AlGe3C3N (Pm)

AlGe3C3N was modelled from GaSi3C3N (Pm) by replacing Si by Sn, then replacing Ga by Al, then replacing Sn by Ge.

The geometry is from HSE06 (our DFT code, 420 eV cutoff) under symmetry constraints. Single-point runs followed with RPA@r2SCAN (VASP). Values from r2SCAN (our DFT code) follow a separate relaxation.

Computing times, on virtual CPUs of a shared AMD EPYC server
Method | k-points | One run
HSE06 (our DFT code) | 5×7×4 | 62 s on 2 CPUs
r2SCAN (our DFT code) | 5×7×4 | 45 s on 1 CPU
mBJ (VASP) | 5×7×4 | not given
HISS (our DFT code) | 3×5×3 | 51 s on 1 CPU
RPA@r2SCAN (VASP) | n/a | not given
One run is the wall time to compute the 8-atom cell from scratch, at fixed geometry with those k-points, plus any analysis of its bands, orbitals and charges, which differs between methods. Semilocal runs correct the energies, forces and stresses of HISS (our DFT code) for a coarse k-mesh, and a single run's time leaves them out. The RPA's time for a cell covers about twenty starts of its program, on the primitive cell and several k-meshes, which count as one run.

The formation energy's elemental references include diamond-cubic C. The RPA's numerical error is about 5 meV per atom in a crystal with a clear gap and 15 in one without, or at times three times that, so it doesn't resolve smaller differences.

data_AlGe3C3N
_symmetry_space_group_name_H-M 'Pm'
_symmetry_Int_Tables_number 6
_cell_length_a 5.235
_cell_length_b 3.198
_cell_length_c 5.541
_cell_angle_alpha 90
_cell_angle_beta 90.06
_cell_angle_gamma 90
loop_
_atom_site_label
_atom_site_fract_x
_atom_site_fract_y
_atom_site_fract_z
C1 0.6235 0 0.0062
C2 0.1315 0 0.6644
C3 0.6301 0.5 0.501
N1 0.1291 0.5 0.1719
Ge1 0.5059 0 0.6704
Ge2 0.5044 0.5 0.1694
Ge3 0.0066 0.5 0.5046
Al1 0.0088 0 0.0067

Al has 2 C at 2.00 to 2.02 and 2 N at 1.95 Å.

Method | Band gap (eV) | Formation energy (eV/atom) | Volume per atom (Å³) | Harmonic-mean electron mass (m_e)
HSE06 | 2.81 | 0.007 | 11.59 | n/a
r2SCAN | 2.22 | −0.053 | 11.64 | 0.396
RPA@r2SCAN | n/a | −0.084 | n/a | n/a

In HSE06 the gap is indirect.

At 0 K, HSE06 finds no imaginary vibration at the zone centre.